Relaxed structures: MgZn2S3

Hydrostatic pressure was applied to MgZn2S3. The atoms and the lattice relaxed at each pressure.

MgZn2S3 (I-4m2), relaxed in r2SCAN (VASP):
{"group": "I-4m2", "cell": {"a": 3.868, "c": 16.455}, "sites": [["Mg", "2a", 0, 0, 0], ["S", "2c", 0, 0.5, 0.25], ["S", "4f", 0, 0.5, 0.589], ["Zn", "4e", 0, 0, 0.3303]]}

MgZn2S3 (I-4m2), relaxed in vdW-DF3-opt1 (Quantum ESPRESSO):
{"group": "I-4m2", "cell": {"a": 3.854, "c": 16.437}, "sites": [["Mg", "2a", 0, 0, 0], ["S", "2c", 0, 0.5, 0.25], ["S", "4f", 0, 0.5, 0.5898], ["Zn", "4e", 0, 0, 0.3299]]}

MgZn2S3 (I-4m2), relaxed in PBEsol+D3 (GPAW):
{"group": "I-4m2", "cell": {"a": 3.816, "c": 16.304}, "sites": [["Mg", "2a", 0, 0, 0], ["S", "2c", 0, 0.5, 0.25], ["S", "4f", 0, 0.5, 0.5899], ["Zn", "4e", 0, 0, 0.3299]]}

MgZn2S3 (I-4m2), at 1 GPa, relaxed in r2SCAN (VASP):
{"group": "I-4m2", "cell": {"a": 3.851, "c": 16.386}, "sites": [["Mg", "2a", 0, 0, 0], ["S", "2c", 0, 0.5, 0.25], ["S", "4f", 0, 0.5, 0.589], ["Zn", "4e", 0, 0, 0.3303]]}

MgZn2S3 (I-4m2), at 1 GPa, relaxed in PBEsol (VASP):
{"group": "I-4m2", "cell": {"a": 3.831, "c": 16.364}, "sites": [["Mg", "2a", 0, 0, 0], ["S", "2c", 0, 0.5, 0.25], ["S", "4f", 0, 0.5, 0.5898], ["Zn", "4e", 0, 0, 0.33]]}

MgZn2S3 (I-4m2), at 1 GPa, relaxed in vdW-DF3-opt1 (Quantum ESPRESSO):
{"group": "I-4m2", "cell": {"a": 3.835, "c": 16.367}, "sites": [["Mg", "2a", 0, 0, 0], ["S", "2c", 0, 0.5, 0.25], ["S", "4f", 0, 0.5, 0.5897], ["Zn", "4e", 0, 0, 0.33]]}

MgZn2S3 (I-4m2), at 1 GPa, relaxed in PBEsol+D3 (GPAW):
{"group": "I-4m2", "cell": {"a": 3.8, "c": 16.242}, "sites": [["Mg", "2a", 0, 0, 0], ["S", "2c", 0, 0.5, 0.25], ["S", "4f", 0, 0.5, 0.5899], ["Zn", "4e", 0, 0, 0.3299]]}

MgZn2S3 (I-4m2), at 2 GPa, relaxed in r2SCAN (VASP):
{"group": "I-4m2", "cell": {"a": 3.834, "c": 16.324}, "sites": [["Mg", "2a", 0, 0, 0], ["S", "2c", 0, 0.5, 0.25], ["S", "4f", 0, 0.5, 0.589], ["Zn", "4e", 0, 0, 0.3303]]}

MgZn2S3 (I-4m2), at 2 GPa, relaxed in PBEsol (VASP):
{"group": "I-4m2", "cell": {"a": 3.814, "c": 16.297}, "sites": [["Mg", "2a", 0, 0, 0], ["S", "2c", 0, 0.5, 0.25], ["S", "4f", 0, 0.5, 0.5898], ["Zn", "4e", 0, 0, 0.33]]}

MgZn2S3 (I-4m2), at 2 GPa, relaxed in vdW-DF3-opt1 (Quantum ESPRESSO):
{"group": "I-4m2", "cell": {"a": 3.818, "c": 16.302}, "sites": [["Mg", "2a", 0, 0, 0], ["S", "2c", 0, 0.5, 0.25], ["S", "4f", 0, 0.5, 0.5897], ["Zn", "4e", 0, 0, 0.33]]}

MgZn2S3 (I-4m2), at 2 GPa, relaxed in PBEsol+D3 (GPAW):
{"group": "I-4m2", "cell": {"a": 3.784, "c": 16.183}, "sites": [["Mg", "2a", 0, 0, 0], ["S", "2c", 0, 0.5, 0.25], ["S", "4f", 0, 0.5, 0.5898], ["Zn", "4e", 0, 0, 0.3299]]}

MgZn2S3 (I-4m2), at 3 GPa, relaxed in r2SCAN (VASP):
{"group": "I-4m2", "cell": {"a": 3.818, "c": 16.269}, "sites": [["Mg", "2a", 0, 0, 0], ["S", "2c", 0, 0.5, 0.25], ["S", "4f", 0, 0.5, 0.589], ["Zn", "4e", 0, 0, 0.3303]]}

MgZn2S3 (I-4m2), at 3 GPa, relaxed in PBEsol (VASP):
{"group": "I-4m2", "cell": {"a": 3.798, "c": 16.234}, "sites": [["Mg", "2a", 0, 0, 0], ["S", "2c", 0, 0.5, 0.25], ["S", "4f", 0, 0.5, 0.5898], ["Zn", "4e", 0, 0, 0.33]]}

MgZn2S3 (I-4m2), at 3 GPa, relaxed in vdW-DF3-opt1 (Quantum ESPRESSO):
{"group": "I-4m2", "cell": {"a": 3.802, "c": 16.239}, "sites": [["Mg", "2a", 0, 0, 0], ["S", "2c", 0, 0.5, 0.25], ["S", "4f", 0, 0.5, 0.5897], ["Zn", "4e", 0, 0, 0.33]]}

MgZn2S3 (I-4m2), at 3 GPa, relaxed in PBEsol+D3 (GPAW):
{"group": "I-4m2", "cell": {"a": 3.769, "c": 16.126}, "sites": [["Mg", "2a", 0, 0, 0], ["S", "2c", 0, 0.5, 0.25], ["S", "4f", 0, 0.5, 0.5897], ["Zn", "4e", 0, 0, 0.33]]}
